Crystal record: Cd2MgZn3O6 (P1)

This crystal was modelled from CdZn2O3 (R3; itself made from ZnO by substitution) by replacing 25% of the Zn by Mg in an ordered pattern.

r2SCAN: meta-GGA DFT (VASP), gave the structure
HSE06@PBE: hybrid DFT (GPAW), at the r2SCAN geometry
PBEsol: plane-wave DFT (Quantum ESPRESSO), relaxed for itself

Computing times, on virtual CPUs of a shared Intel Xeon server
Method | k-points | One run
r2SCAN (VASP) | 5×5×5 | not given
PBEsol (Quantum ESPRESSO) | 5×5×5 | 2.7 min on 8 CPUs
mBJ (VASP) | 5×5×5 | not given
HSE06@PBE (GPAW) | 3×3×3 | not given
One run is the wall time to compute the 12-atom cell from scratch, at fixed geometry with those k-points, plus any analysis of its bands, orbitals and charges, which differs between methods.

Property | r2SCAN | HSE06@PBE | PBEsol
Band gap (eV) | 0.96 | 2.09 | 0.47
Formation energy (eV/atom) | −1.680 | n/a | −1.490
Volume per atom (Å³) | 13.26 | n/a | 13.15
Harmonic-mean electron mass (m_e) | 0.186 | n/a | 0.122
Harmonic-mean hole mass (m_e) | 0.60 | n/a | 0.38

In r2SCAN the gap is direct; the valence edge is mainly O p; the conduction edge is mainly O s, Zn s and Cd s. mBJ in the program VASP disagrees on the harmonic-mean hole mass, giving 1.26 m_e.

At 0 K, the machine-learned potential MACE-MPA-0 finds no imaginary vibration at the zone centre.

The crystal is triclinic (P1). Its primitive cell in extended XYZ format, in Å:
12
Lattice="-2.895 -1.6805 -5.4267 0.0097 3.3593 -5.4314 2.9181 -1.6826 -5.4384" pbc="T T T"
O -2.061 -0.105 -6.193
O 0.024 -0.011 -14.252
O 1.142 -1.748 -6.204
O 0.001 0.001 -8.524
O 0.959 1.846 -6.179
O 0.009 0.007 -3.336
Mg -1.984 -0.008 -8.136
Zn 0.035 0.004 -16.267
Zn 1.023 -1.733 -8.165
Zn 1.004 1.742 -8.144
Cd 0.041 -0.005 -10.72
Cd 0.012 -0.012 -5.56

Mg has 4 O at 1.95 to 2.03 Å; Zn has 4 O at 1.95 to 2.05 Å; Cd has 4 O at 2.16 to 2.22 Å.